Computed properties of VTaB2 (P-6m2)

VTaB2 was built from VTaC2 (P3m1; itself made from TaN by substitution) by replacing C by B.

PBEsol: plane-wave DFT, gave the structure
MACE-MPA-0: machine-learned potential, relaxed for itself

Computing times, on virtual CPUs of a shared Intel Xeon (Granite Rapids) server
Method | k-points | One run
PBEsol | 11×11×8 | 17 s on 1 CPU
MACE-MPA-0 | n/a | under 1 s on 1 CPU
One run is the wall time to compute the 4-atom cell from scratch, at fixed geometry with those k-points, plus any analysis of its bands, orbitals and charges, which differs between methods.

PBEsol: This metal's shear constants change too much with the k-mesh or smearing to give. The plasma energy is the unscreened one, from the bands' slopes on the Fermi surface, which was sampled on a fine grid of its own, and not on the k-mesh. It is not the plasmon's energy, which is shifted by transitions between bands. Among metals that have been measured, Drude fits to optical data mostly come within 10% of such values for simple and noble metals. They are up to about 40% lower for transition metals and their compounds, and lower still for strongly correlated ones. The mean over directions is a root mean square, and can be far from the value in any one direction: here the values in the basal plane and along c differ by a factor of up to 1.6. Spin-orbit coupling can matter with Ta: in tests on metals with 5d elements, it lowered the plasma energy by 5% typically and 17% at most. The product ρλ of resistivity and mean free path follows from the Fermi surface alone, which was sampled on a fine grid of its own, and not on the k-mesh. It assumes one mean free path λ for all electrons, and gives neither ρ nor λ by itself. The smaller it is, the less resistivity a thin film's or wire's surfaces add. As a guide to real films it is rough: among metals that have been measured, fits to resistivity against thickness match it for some, and are larger for most, at times tenfold. The mean over directions is a harmonic one, and can be far from the value in any one direction: here the values in the basal plane and along c differ by a factor of up to 2.2. Spin-orbit coupling can matter with Ta: in tests on W and Pt, it raised ρλ by 10 to 25%.

data_VTaB2
_symmetry_space_group_name_H-M 'P-6m2'
_symmetry_Int_Tables_number 187
_cell_length_a 3.721
_cell_length_b 3.721
_cell_length_c 4.368
_cell_angle_alpha 90
_cell_angle_beta 90
_cell_angle_gamma 120
loop_
_atom_site_label
_atom_site_fract_x
_atom_site_fract_y
_atom_site_fract_z
B1 0.3333 0.6667 0
B2 0.6667 0.3333 0.5
V1 0.6667 0.3333 0
Ta1 0.3333 0.6667 0.5

Method | Formation energy (eV/atom) | Volume per atom (Å³) | Drude plasma energy (mean over directions), in eV | Resistivity times mean free path, ρλ (mean over directions), in 10⁻¹⁶ Ω m²
PBEsol | 0.054 | 13.09 | 2.56 | 35.3
MACE-MPA-0 | 0.070 | 13.31 | n/a | n/a

It has no band gap in PBEsol, and the states at the Fermi level are mainly V d and Ta d.

At 0 K, PBEsol finds no imaginary vibration in a supercell of 108 atoms. In PBEsol it is unstable against its elements.